Relaxed structures: TiVO4

The Ti and V atoms of TiVO4 were arranged in different patterns on the sites that they share. All patterns used one cell of 24 atoms with 8 of these sites, and the atoms and the lattice relaxed.

TiVO4 (I41md), spin-polarized, relaxed in PBE:
{"group": "I4_1md", "cell": {"a": 6.506, "c": 5.886}, "sites": [["O", "8b", 0, 0.2982, 0.9015], ["O", "8b", 0, 0.3027, 0.3918], ["Ti", "4a", 0, 0, 0.3691], ["V", "4a", 0, 0, 0.8701]]}

TiVO4 (P21/c), spin-polarized, relaxed in PBE:
{"group": "P2_1/c", "cell": {"a": 5.452, "b": 4.61, "c": 5.45, "beta": 115.47}, "sites": [["O", "4e", 0.1566, 0.6934, 0.3532], ["O", "4e", 0.3539, 0.2003, 0.6574], ["Ti", "2c", 0, 0, 0.5], ["V", "2b", 0.5, 0, 0]]}
